Computed properties of Mg2PdAu8 (C2/m)

The starting structure is a calculated one from the Alexandria database (agm005924466).

We optimised the atoms and lattice with plane-wave r2SCAN in our DFT code, keeping the symmetry. For comparison we relaxed it with PBEsol (our DFT code) and the machine-learned potential PET-OMAD-S.

Computing times, on virtual CPUs of a shared AMD EPYC server
Method | k-points | One run
r2SCAN (our DFT code) | 9×6×9 | 1.9 min on 2 CPUs
r2SCAN (VASP) | 9×6×9 | not given
PBEsol (our DFT code) | 9×6×9 | 93 s on 2 CPUs
r2SCAN+rVV10 (our DFT code) | 9×6×9 | 63 s on 2 CPUs
HSE06 (our DFT code) | 9×6×9 | 2.6 min on 16 CPUs
PET-OMAD-S | n/a | under 1 s on 1 CPU
One run is the wall time to compute the 11-atom cell from scratch, at fixed geometry with those k-points, plus any analysis of its bands, orbitals and charges, which differs between methods.

The density of states is a broadened average over interpolated bands, and can be 20% or more from the value at the Fermi level itself.

Property | r2SCAN | PBEsol | PET-OMAD-S
Formation energy (eV/atom) | −0.345 | −0.342 | −0.336
Volume per atom (Å³) | 17.10 | 16.68 | 16.60
Bulk modulus (GPa) | n/a | 149 | 142
Density of states within 0.4 eV of E_F (states/eV per atom) | 0.26 | 0.28 | n/a
Shear modulus (GPa) | n/a | 40 | 39
Debye temperature from elasticity (K) | n/a | 209 | 206
Highest phonon at Γ (cm⁻¹) | n/a | 246 | 247

It has no band gap in r2SCAN. It has none in HSE06 either.

At 0 K, PBEsol finds no imaginary vibration at the zone centre.

The crystal is monoclinic (C2/m). Its primitive cell in extended XYZ format, in Å:
11
Lattice="0 4.0626 0 -1.8193 0 6.2492 7.3916 -2.0313 0.0552" pbc="T T T"
Mg 3.919 0 5.166
Mg 1.653 2.031 1.138
Pd 0 0 0
Au 0.495 0 2.795
Au 5.077 2.031 3.509
Au 1.022 0 5.699
Au 4.55 2.031 0.605
Au 3.326 0 2.296
Au 2.247 2.031 4.009
Au 6.248 0 1.671
Au -0.676 2.031 4.633